Computed properties of LaMnAl (Imma)

This crystal was built from ScMnAl (Imma) by replacing Sc by La.

PBEsol: plane-wave DFT (VASP), gave the structure
MACE-MPA-0: machine-learned potential, relaxed for itself
r2SCAN: meta-GGA DFT (VASP), at the PBEsol geometry

Computing times, on virtual CPUs of a shared Intel Xeon server
Method | k-points | One run
PBEsol (VASP) | 11×11×11 | not given
r2SCAN (VASP) | 11×11×11 | not given
MACE-MPA-0 | n/a | under 1 s on 1 CPU
PBEsol+DMFT (w2dynamics) | 8×8×8 | 6.1 min on 8 CPUs
One run is the wall time to compute the 6-atom cell from scratch, at fixed geometry with those k-points, plus any analysis of its bands, orbitals and charges, which differs between methods. DMFT's k-points and times are for primitive cells, which can have fewer atoms, and one run covers its bands and all the iterations of its loop.

The formation energy's elemental references include antiferromagnetic fcc Mn. The density of states is a broadened average over interpolated bands, and can be 20% or more from the value at the Fermi level itself. Bulk LaMnAl was computed with one antiparallel order, which can lower its symmetry. At its relaxed geometry under PBEsol, the parallel order ends about 100 meV per magnetic atom higher, and no other order was tried.

The crystal is orthorhombic (Imma). Its primitive cell in fractional coordinates:
a, b, c = 5.524, 5.524, 5.524 Å; α, β, γ = 120.51°, 117.43°, 91.81°
Al 0 0 0
Al 0.5 0 0.5
La 0.8699 0.6199 0.25
La 0.1301 0.3801 0.75
Mn 0.5 0.5 0.5
Mn 0.5 0 0

Formation energy (eV/atom): PBEsol gives −0.115, MACE-MPA-0 gives −0.184
Volume per atom (Å³): PBEsol gives 20.15, MACE-MPA-0 gives 20.92
Bulk modulus (GPa): MACE-MPA-0 gives 69
Density of states at E_F (states/eV per atom): PBEsol gives 0.99, r2SCAN gives 0.71

It has no band gap in PBEsol, and the states at the Fermi level are mainly Mn d. Dynamical mean-field theory (PBEsol+DMFT in w2dynamics; U = 6 eV and J = 0.76 eV on Mn d; no 4f states) describes the paramagnet at 600 K. Such results depend on U and J. The paramagnet is a bad metal, in which d electrons of Mn scatter too strongly to form quasiparticles, so it has no mass enhancement. It has unscreened d moments of up to 3.3 μB.

At 0 K, MACE-MPA-0 finds no imaginary vibration in a supercell of 48 atoms.